GaWN2 (P63/mmc)

GaWN2 was built from FeWN2 (P63/mmc) by replacing Fe by Ga.

We optimised the atoms and lattice with plane-wave PBEsol in VASP, keeping the symmetry. For comparison we relaxed it with the machine-learned potential SevenNet-l3i5.

Computing times, on virtual CPUs of a shared server
Method | k-points | One run
PBEsol (VASP) | 14×14×2 | 2.3 min on 4 CPUs
SevenNet-l3i5 | n/a | 2.2 s on 1 CPU
One run is the wall time to compute the 16-atom cell from scratch, at fixed geometry with those k-points, plus any analysis of its bands, orbitals and charges, which differs between methods.

A machine-learned potential finds that this structure, once disturbed, distorts and gains at least 211 meV per atom. The density of states is a broadened average over interpolated bands, and can be 20% or more from the value at the Fermi level itself.

Property | Method and value
Formation energy (eV/atom) | PBEsol gives −0.210, SevenNet-l3i5 gives −0.190
Volume per atom (Å³) | PBEsol gives 10.55, SevenNet-l3i5 gives 10.66
Bulk modulus (GPa) | SevenNet-l3i5 gives 450
Density of states within 0.4 eV of E_F (states/eV per atom) | PBEsol gives 0.35

It has no band gap in PBEsol, and the states at the Fermi level are mainly Ga s and W d.

At 0 K, SevenNet-l3i5 finds no imaginary vibration in a supercell of 64 atoms.

The crystal is hexagonal (P63/mmc). Its 16-atom cell in POSCAR format:
GaWN2
1.0
1.4467 0 2.5057
1.4467 0 -2.5057
0 23.2855 0
N Ga W
8 4 4
Direct
0.3333 0.6667 0.0693
0.6667 0.3333 0.3193
0.3333 0.6667 0.1807
0.6667 0.3333 0.4307
0.3333 0.6667 0.5693
0.6667 0.3333 0.8193
0.3333 0.6667 0.6807
0.6667 0.3333 0.9307
0 0 0.25
0 0 0
0 0 0.75
0 0 0.5
0 0 0.125
0 0 0.375
0 0 0.625
0 0 0.875